Relaxed structures: Li3Ni4NbO8

In Li3Ni4NbO8, the spins of the Ni atoms were started parallel, alternating in sign from one plane of Ni to the next, or absent. Indices refer to the conventional cell of the ordered crystal (C2/m). On the cubic axes of the simpler crystal in which Li and Ni aren't told apart, (010) is of the type {110} and (110) is of the type {111}. The atoms, the lattice and the sizes of the moments relaxed in each state.

Li3Ni4NbO8 (C2/m), spins alternating (010) planes, relaxed in PBE (VASP):
{"group": "C2/m", "cell": {"a": 10.183, "b": 6.027, "c": 6.011, "beta": 125.66}, "sites": [["Li", "2c", 0, 0, 0.5], ["Li", "4f", 0.25, 0.25, 0.5], ["Nb", "2b", 0, 0.5, 0], ["Ni", "2a", 0, 0, 0], ["Ni", "2d", 0, 0.5, 0.5], ["Ni", "4e", 0.25, 0.25, 0], ["O", "4i", 0.2412, 0.5, 0.2396], ["O", "4i", 0.2498, 0, 0.228], ["O", "8j", 0.0032, 0.2609, 0.2425]]}

Li3Ni4NbO8 (started in C2/m), spins alternating (110) planes, relaxed in PBE (VASP):
{"group": "P-1", "cell": {"a": 5.907, "b": 5.911, "c": 5.951, "alpha": 90.79, "beta": 119.67, "gamma": 119.16}, "sites": [["Li", "1b", 0, 0, 0.5], ["Li", "1f", 0.5, 0, 0.5], ["Li", "1h", 0.5, 0.5, 0.5], ["Nb", "1e", 0.5, 0.5, 0], ["Ni", "1a", 0, 0, 0], ["Ni", "1c", 0, 0.5, 0], ["Ni", "1d", 0.5, 0, 0], ["Ni", "1g", 0, 0.5, 0.5], ["O", "2i", 0.0167, 0.2561, 0.7563], ["O", "2i", 0.0167, 0.7501, 0.767], ["O", "2i", 0.4994, 0.7391, 0.756], ["O", "2i", 0.4997, 0.7391, 0.2387]]}

Li3Ni4NbO8 (C2/m), no spin, relaxed in PBE (VASP):
{"group": "C2/m", "cell": {"a": 11.199, "b": 5.594, "c": 5.512, "beta": 115.61}, "sites": [["Li", "2c", 0, 0, 0.5], ["Li", "4e", 0.25, 0.25, 0], ["Nb", "2b", 0, 0.5, 0], ["Ni", "2a", 0, 0, 0], ["Ni", "2d", 0, 0.5, 0.5], ["Ni", "4f", 0.25, 0.25, 0.5], ["O", "4i", 0.1899, 0, 0.2459], ["O", "4i", 0.2034, 0.5, 0.2415], ["O", "8j", 0.0438, 0.26, 0.7811]]}
